Computed properties of In5Ga2PSb6 (R3m)

The starting structure is that of InSb (F-43m), with 1/7 of the Sb replaced by P and 2/7 of the In replaced by Ga in one ordered arrangement.

PBEsol: plane-wave DFT (our DFT code), gave the structure
SevenNet-l3i5+D3(BJ): machine-learned potential, relaxed for itself
r2SCAN: meta-GGA DFT (VASP), relaxed for itself

Computing times, on virtual CPUs of a shared AMD EPYC server
Method | k-points | One run
PBEsol (our DFT code) | 7×7×7 | 2.7 min on 2 CPUs
r2SCAN (VASP) | 7×7×7 | not given
r2SCAN-L (VASP) | 7×7×7 | not given
B3LYP (our DFT code) | 3×3×3 | 1.7 min on 4 CPUs
HSE06 (our DFT code) | 3×3×3 | 83 s on 4 CPUs
B3LYP (VASP) | 4×4×4 | not given
HSE06 (VASP) | 3×3×3 | not given
SevenNet-l3i5+D3(BJ) | n/a | under 1 s on 1 CPU
One run is the wall time to compute the 14-atom cell from scratch, at fixed geometry with those k-points, plus any analysis of its bands, orbitals and charges, which differs between methods. Semilocal runs correct the energies, forces and stresses of B3LYP (our DFT code), HSE06 (our DFT code) and HSE06 (VASP) for a coarse k-mesh, and a single run's time leaves them out.

The formation energy's elemental references include orthorhombic P. The hardness isn't simulated, but is estimated as 0.151 times the shear modulus, by Teter's empirical rule. In tests on known covalent crystals, that was typically within 20% of the measured hardness, and at times 50% off. It leaves out the hardening of real samples by alloying, dopants and other defects.

Method | Formation energy (eV/atom) | Bulk modulus (GPa) | Vickers hardness estimate (GPa) | Shear modulus (GPa)
PBEsol | −0.073 | 47 | 3.5 | 23
SevenNet-l3i5+D3(BJ) | −0.046 | 39 | 2.2 | 14
r2SCAN | −0.221 | n/a | n/a | n/a

At 0 K, PBEsol finds no imaginary vibration at the zone centre.

data_In5Ga2PSb6
_symmetry_space_group_name_H-M 'R3m'
_symmetry_Int_Tables_number 160
_cell_length_a 4.466
_cell_length_b 4.466
_cell_length_c 76.652
_cell_angle_alpha 90
_cell_angle_beta 90
_cell_angle_gamma 120
loop_
_atom_site_label
_atom_site_fract_x
_atom_site_fract_y
_atom_site_fract_z
P1 0 0 0.4667
Ga1 0 0 0.8565
Ga2 0 0 0.5683
In1 0 0 0.9999
In2 0 0 0.7167
In3 0 0 0.4335
In4 0 0 0.1424
In5 0 0 0.283
Sb1 0 0 0.0365
Sb2 0 0 0.7532
Sb3 0 0 0.1794
Sb4 0 0 0.8912
Sb5 0 0 0.6029
Sb6 0 0 0.3197